Relaxed structures: HfZrO4

One point defect at a time was put into HfZrO4: O vacancy (site 3 of 4); Zr-on-Hf antisite. The perfect cell has 48 atoms. Its lattice was held, and the atoms relaxed.

A neutral O vacancy (site 3 of 4) in HfZrO4 (Pmmn), 48-atom cell, relaxed in PBE (VASP):
{"group": "Fmm2", "cell": {"a": 7.211, "b": 14.421, "c": 21.019}, "sites": [["Hf", "8b", 0.25, 0.25, 0.1878], ["Hf", "8c", 0, 0.1206, 0.8157], ["Hf", "8c", 0, 0.1242, 0.3084], ["Hf", "8d", 0.2463, 0, 0.6884], ["O", "4a", 0, 0, 0.1104], ["O", "4a", 0, 0, 0.2348], ["O", "4a", 0, 0, 0.361], ["O", "4a", 0, 0, 0.488], ["O", "4a", 0, 0, 0.6149], ["O", "4a", 0, 0, 0.7411], ["O", "4a", 0, 0, 0.9837], ["O", "8c", 0, 0.2434, 0.3599], ["O", "8c", 0, 0.2448, 0.2348], ["O", "8c", 0, 0.2497, 0.4854], ["O", "8c", 0, 0.25, 0.1112], ["O", "16e", 0.225, 0.1232, 0.8883], ["O", "16e", 0.2474, 0.1243, 0.764], ["O", "16e", 0.249, 0.1247, 0.6399], ["O", "16e", 0.2493, 0.1256, 0.5138], ["Zr", "8b", 0.25, 0.25, 0.4363], ["Zr", "8c", 0, 0.1247, 0.5632], ["Zr", "8c", 0, 0.1255, 0.0624], ["Zr", "8d", 0.2499, 0, 0.4376]]}

A neutral Zr-on-Hf antisite in HfZrO4 (Pmmn), 48-atom cell, relaxed in PBE (VASP):
{"group": "Fmm2", "cell": {"a": 7.211, "b": 14.421, "c": 21.019}, "sites": [["Hf", "4a", 0, 0, 0.9374], ["Hf", "8c", 0, 0.2497, 0.9381], ["Hf", "16e", 0.2497, 0.1251, 0.0622], ["O", "8b", 0.25, 0.25, 0.1103], ["O", "8b", 0.25, 0.25, 0.2361], ["O", "8b", 0.25, 0.25, 0.362], ["O", "8b", 0.25, 0.25, 0.4861], ["O", "8c", 0, 0.1249, 0.2638], ["O", "8c", 0, 0.125, 0.1379], ["O", "8c", 0, 0.125, 0.6381], ["O", "8c", 0, 0.1252, 0.8898], ["O", "8c", 0, 0.1252, 0.7639], ["O", "8c", 0, 0.1256, 0.5142], ["O", "8c", 0, 0.1256, 0.3894], ["O", "8c", 0, 0.1258, 0.0139], ["O", "8d", 0.248, 0, 0.8618], ["O", "8d", 0.2482, 0, 0.9865], ["O", "8d", 0.2498, 0, 0.6102], ["O", "8d", 0.25, 0, 0.736], ["Zr", "4a", 0, 0, 0.1871], ["Zr", "4a", 0, 0, 0.438], ["Zr", "4a", 0, 0, 0.6871], ["Zr", "8c", 0, 0.25, 0.6871], ["Zr", "16e", 0.25, 0.1252, 0.8128]]}
